Relaxed structures: ScRhSnAl4

Biaxial strain was applied to ScRhSnAl4 in the (100) plane. Positive strain is tensile. Indices refer to the conventional cell of the ordered crystal (P4/mmm). The atoms and the rest of the lattice relaxed, so that the only stress is the imposed one.

ScRhSnAl4 (P4/mmm), relaxed in SOGGA (VASP):
{"group": "P4/mmm", "cell": {"a": 4.25, "c": 6.796}, "sites": [["Al", "4i", 0, 0.5, 0.3044], ["Rh", "1b", 0, 0, 0.5], ["Sc", "1a", 0, 0, 0], ["Sn", "1c", 0.5, 0.5, 0]]}

ScRhSnAl4 (P4/mmm), relaxed in HISS (our DFT code):
{"group": "P4/mmm", "cell": {"a": 4.257, "c": 6.815}, "sites": [["Al", "4i", 0, 0.5, 0.3069], ["Rh", "1b", 0, 0, 0.5], ["Sc", "1a", 0, 0, 0], ["Sn", "1c", 0.5, 0.5, 0]]}

ScRhSnAl4 (P4/mmm), -1% biaxial strain in the (100) plane, relaxed in r2SCAN (our DFT code):
{"group": "Pmmm", "cell": {"a": 4.236, "b": 4.3, "c": 6.756}, "sites": [["Al", "2r", 0, 0.5, 0.3053], ["Al", "2s", 0.5, 0, 0.3043], ["Rh", "1c", 0, 0, 0.5], ["Sc", "1a", 0, 0, 0], ["Sn", "1f", 0.5, 0.5, 0]]}

ScRhSnAl4 (P4/mmm), -1% biaxial strain in the (100) plane, relaxed in PBEsol (our DFT code):
{"group": "Pmmm", "cell": {"a": 4.216, "b": 4.284, "c": 6.74}, "sites": [["Al", "2r", 0, 0.5, 0.3046], ["Al", "2s", 0.5, 0, 0.3032], ["Rh", "1c", 0, 0, 0.5], ["Sc", "1a", 0, 0, 0], ["Sn", "1f", 0.5, 0.5, 0]]}

ScRhSnAl4 (P4/mmm), -1% biaxial strain in the (100) plane, relaxed in SOGGA (VASP):
{"group": "Pmmm", "cell": {"a": 4.207, "b": 4.274, "c": 6.728}, "sites": [["Al", "2r", 0, 0.5, 0.3044], ["Al", "2s", 0.5, 0, 0.303], ["Rh", "1c", 0, 0, 0.5], ["Sc", "1a", 0, 0, 0], ["Sn", "1f", 0.5, 0.5, 0]]}

ScRhSnAl4 (P4/mmm), -1% biaxial strain in the (100) plane, relaxed in HSE06 (our DFT code):
{"group": "Pmmm", "cell": {"a": 4.225, "b": 4.293, "c": 6.775}, "sites": [["Al", "2r", 0, 0.5, 0.3069], ["Al", "2s", 0.5, 0, 0.3055], ["Rh", "1c", 0, 0, 0.5], ["Sc", "1a", 0, 0, 0], ["Sn", "1f", 0.5, 0.5, 0]]}

ScRhSnAl4 (P4/mmm), -1% biaxial strain in the (100) plane, relaxed in HISS (our DFT code):
{"group": "Pmmm", "cell": {"a": 4.214, "b": 4.281, "c": 6.748}, "sites": [["Al", "2r", 0, 0.5, 0.3069], ["Al", "2s", 0.5, 0, 0.3055], ["Rh", "1c", 0, 0, 0.5], ["Sc", "1a", 0, 0, 0], ["Sn", "1f", 0.5, 0.5, 0]]}

ScRhSnAl4 (P4/mmm), -0.5% biaxial strain in the (100) plane, relaxed in r2SCAN (our DFT code):
{"group": "Pmmm", "cell": {"a": 4.257, "b": 4.289, "c": 6.79}, "sites": [["Al", "2r", 0, 0.5, 0.3054], ["Al", "2s", 0.5, 0, 0.3049], ["Rh", "1c", 0, 0, 0.5], ["Sc", "1a", 0, 0, 0], ["Sn", "1f", 0.5, 0.5, 0]]}

ScRhSnAl4 (P4/mmm), -0.5% biaxial strain in the (100) plane, relaxed in PBEsol (our DFT code):
{"group": "Pmmm", "cell": {"a": 4.238, "b": 4.271, "c": 6.774}, "sites": [["Al", "2r", 0, 0.5, 0.3046], ["Al", "2s", 0.5, 0, 0.304], ["Rh", "1c", 0, 0, 0.5], ["Sc", "1a", 0, 0, 0], ["Sn", "1f", 0.5, 0.5, 0]]}

ScRhSnAl4 (P4/mmm), -0.5% biaxial strain in the (100) plane, relaxed in SOGGA (VASP):
{"group": "Pmmm", "cell": {"a": 4.228, "b": 4.262, "c": 6.762}, "sites": [["Al", "2r", 0, 0.5, 0.3044], ["Al", "2s", 0.5, 0, 0.3037], ["Rh", "1c", 0, 0, 0.5], ["Sc", "1a", 0, 0, 0], ["Sn", "1f", 0.5, 0.5, 0]]}

ScRhSnAl4 (P4/mmm), -0.5% biaxial strain in the (100) plane, relaxed in HSE06 (our DFT code):
{"group": "Pmmm", "cell": {"a": 4.246, "b": 4.28, "c": 6.809}, "sites": [["Al", "2r", 0, 0.5, 0.3069], ["Al", "2s", 0.5, 0, 0.3062], ["Rh", "1c", 0, 0, 0.5], ["Sc", "1a", 0, 0, 0], ["Sn", "1f", 0.5, 0.5, 0]]}

ScRhSnAl4 (P4/mmm), -0.5% biaxial strain in the (100) plane, relaxed in HISS (our DFT code):
{"group": "Pmmm", "cell": {"a": 4.235, "b": 4.269, "c": 6.782}, "sites": [["Al", "2r", 0, 0.5, 0.3069], ["Al", "2s", 0.5, 0, 0.3062], ["Rh", "1c", 0, 0, 0.5], ["Sc", "1a", 0, 0, 0], ["Sn", "1f", 0.5, 0.5, 0]]}

ScRhSnAl4 (P4/mmm), +0.5% biaxial strain in the (100) plane, relaxed in r2SCAN (our DFT code):
{"group": "Pmmm", "cell": {"a": 4.268, "b": 4.3, "c": 6.858}, "sites": [["Al", "2r", 0, 0.5, 0.3062], ["Al", "2s", 0.5, 0, 0.3057], ["Rh", "1c", 0, 0, 0.5], ["Sc", "1a", 0, 0, 0], ["Sn", "1f", 0.5, 0.5, 0]]}

ScRhSnAl4 (P4/mmm), +0.5% biaxial strain in the (100) plane, relaxed in PBEsol (our DFT code):
{"group": "Pmmm", "cell": {"a": 4.247, "b": 4.28, "c": 6.842}, "sites": [["Al", "2r", 0, 0.5, 0.3054], ["Al", "2s", 0.5, 0, 0.3047], ["Rh", "1c", 0, 0, 0.5], ["Sc", "1a", 0, 0, 0], ["Sn", "1f", 0.5, 0.5, 0]]}

ScRhSnAl4 (P4/mmm), +0.5% biaxial strain in the (100) plane, relaxed in SOGGA (VASP):
{"group": "Pmmm", "cell": {"a": 4.238, "b": 4.271, "c": 6.83}, "sites": [["Al", "2r", 0, 0.5, 0.3051], ["Al", "2s", 0.5, 0, 0.3044], ["Rh", "1c", 0, 0, 0.5], ["Sc", "1a", 0, 0, 0], ["Sn", "1f", 0.5, 0.5, 0]]}

ScRhSnAl4 (P4/mmm), +0.5% biaxial strain in the (100) plane, relaxed in HSE06 (our DFT code):
{"group": "Pmmm", "cell": {"a": 4.255, "b": 4.289, "c": 6.878}, "sites": [["Al", "2r", 0, 0.5, 0.3076], ["Al", "2s", 0.5, 0, 0.3069], ["Rh", "1c", 0, 0, 0.5], ["Sc", "1a", 0, 0, 0], ["Sn", "1f", 0.5, 0.5, 0]]}

ScRhSnAl4 (P4/mmm), +0.5% biaxial strain in the (100) plane, relaxed in HISS (our DFT code):
{"group": "Pmmm", "cell": {"a": 4.245, "b": 4.278, "c": 6.85}, "sites": [["Al", "2r", 0, 0.5, 0.3076], ["Al", "2s", 0.5, 0, 0.3069], ["Rh", "1c", 0, 0, 0.5], ["Sc", "1a", 0, 0, 0], ["Sn", "1f", 0.5, 0.5, 0]]}

ScRhSnAl4 (P4/mmm), +1% biaxial strain in the (100) plane, relaxed in r2SCAN (our DFT code):
{"group": "Pmmm", "cell": {"a": 4.258, "b": 4.321, "c": 6.892}, "sites": [["Al", "2r", 0, 0.5, 0.3069], ["Al", "2s", 0.5, 0, 0.3059], ["Rh", "1c", 0, 0, 0.5], ["Sc", "1a", 0, 0, 0], ["Sn", "1f", 0.5, 0.5, 0]]}

ScRhSnAl4 (P4/mmm), +1% biaxial strain in the (100) plane, relaxed in PBEsol (our DFT code):
{"group": "Pmmm", "cell": {"a": 4.236, "b": 4.302, "c": 6.876}, "sites": [["Al", "2r", 0, 0.5, 0.306], ["Al", "2s", 0.5, 0, 0.3048], ["Rh", "1c", 0, 0, 0.5], ["Sc", "1a", 0, 0, 0], ["Sn", "1f", 0.5, 0.5, 0]]}

ScRhSnAl4 (P4/mmm), +1% biaxial strain in the (100) plane, relaxed in SOGGA (VASP):
{"group": "Pmmm", "cell": {"a": 4.226, "b": 4.292, "c": 6.864}, "sites": [["Al", "2r", 0, 0.5, 0.3058], ["Al", "2s", 0.5, 0, 0.3045], ["Rh", "1c", 0, 0, 0.5], ["Sc", "1a", 0, 0, 0], ["Sn", "1f", 0.5, 0.5, 0]]}

ScRhSnAl4 (P4/mmm), +1% biaxial strain in the (100) plane, relaxed in HSE06 (our DFT code):
{"group": "Pmmm", "cell": {"a": 4.243, "b": 4.31, "c": 6.912}, "sites": [["Al", "2r", 0, 0.5, 0.3082], ["Al", "2s", 0.5, 0, 0.3069], ["Rh", "1c", 0, 0, 0.5], ["Sc", "1a", 0, 0, 0], ["Sn", "1f", 0.5, 0.5, 0]]}

ScRhSnAl4 (P4/mmm), +1% biaxial strain in the (100) plane, relaxed in HISS (our DFT code):
{"group": "Pmmm", "cell": {"a": 4.233, "b": 4.299, "c": 6.884}, "sites": [["Al", "2r", 0, 0.5, 0.3082], ["Al", "2s", 0.5, 0, 0.3069], ["Rh", "1c", 0, 0, 0.5], ["Sc", "1a", 0, 0, 0], ["Sn", "1f", 0.5, 0.5, 0]]}

ScRhSnAl4 (P4/mmm), +1% biaxial strain in the (100) plane, other dimensions held, relaxed in r2SCAN (our DFT code):
{"group": "Pmmm", "cell": {"a": 4.278, "b": 4.321, "c": 6.892}, "sites": [["Al", "2r", 0, 0.5, 0.3068], ["Al", "2s", 0.5, 0, 0.3061], ["Rh", "1c", 0, 0, 0.5], ["Sc", "1a", 0, 0, 0], ["Sn", "1f", 0.5, 0.5, 0]]}

ScRhSnAl4 (P4/mmm), +1% biaxial strain in the (100) plane, other dimensions held, relaxed in PBEsol (our DFT code):
{"group": "Pmmm", "cell": {"a": 4.259, "b": 4.302, "c": 6.876}, "sites": [["Al", "2r", 0, 0.5, 0.3059], ["Al", "2s", 0.5, 0, 0.3052], ["Rh", "1c", 0, 0, 0.5], ["Sc", "1a", 0, 0, 0], ["Sn", "1f", 0.5, 0.5, 0]]}

ScRhSnAl4 (P4/mmm), +1% biaxial strain in the (100) plane, other dimensions held, relaxed in SOGGA (VASP):
{"group": "Pmmm", "cell": {"a": 4.25, "b": 4.292, "c": 6.864}, "sites": [["Al", "2r", 0, 0.5, 0.3057], ["Al", "2s", 0.5, 0, 0.3049], ["Rh", "1c", 0, 0, 0.5], ["Sc", "1a", 0, 0, 0], ["Sn", "1f", 0.5, 0.5, 0]]}

ScRhSnAl4 (P4/mmm), +1% biaxial strain in the (100) plane, other dimensions held, relaxed in HSE06 (our DFT code):
{"group": "Pmmm", "cell": {"a": 4.268, "b": 4.31, "c": 6.912}, "sites": [["Al", "2r", 0, 0.5, 0.3081], ["Al", "2s", 0.5, 0, 0.3073], ["Rh", "1c", 0, 0, 0.5], ["Sc", "1a", 0, 0, 0], ["Sn", "1f", 0.5, 0.5, 0]]}

ScRhSnAl4 (P4/mmm), +1% biaxial strain in the (100) plane, other dimensions held, relaxed in HISS (our DFT code):
{"group": "Pmmm", "cell": {"a": 4.257, "b": 4.299, "c": 6.884}, "sites": [["Al", "2r", 0, 0.5, 0.3081], ["Al", "2s", 0.5, 0, 0.3073], ["Rh", "1c", 0, 0, 0.5], ["Sc", "1a", 0, 0, 0], ["Sn", "1f", 0.5, 0.5, 0]]}
